Relaxed structures: GaSb

The crystal structure of GaSb was changed from zinc blende to R-3m, rocksalt, wurtzite or P42/mnm. The composition was held, and the atoms and the lattice relaxed within each structure's symmetry.

GaSb (F-43m), relaxed in vdW-DF-C09 (SIESTA):
{"group": "F-43m", "cell": {"a": 6.168}, "sites": [["Ga", "4a", 0, 0, 0], ["Sb", "4c", 0.25, 0.25, 0.25]]}

GaSb (R-3m), relaxed in vdW-DF-C09 (SIESTA):
{"group": "R-3m", "cell": {"a": 4.369, "c": 21.477}, "sites": [["Ga", "6c", 0, 0, 0.0577], ["Sb", "6c", 0, 0, 0.4335]]}

GaSb (Fm-3m), unstable to distortion according to a learned potential, relaxed in vdW-DF-C09 (SIESTA):
{"group": "Fm-3m", "cell": {"a": 5.774}, "sites": [["Ga", "4a", 0, 0, 0], ["Sb", "4b", 0, 0, 0.5]]}

GaSb (P63mc), relaxed in vdW-DF-C09 (SIESTA):
{"group": "P6_3mc", "cell": {"a": 4.346, "c": 7.168}, "sites": [["Ga", "2b", "1/3", "2/3", 0.9999], ["Sb", "2b", "1/3", "2/3", 0.3736]]}

GaSb (P42/mnm), relaxed in vdW-DF-C09 (SIESTA):
{"group": "P4_2/mnm", "cell": {"a": 7.52, "c": 4.386}, "sites": [["Ga", "4f", 0.1754, 0.1754, 0], ["Sb", "4g", 0.183, 0.817, 0]]}
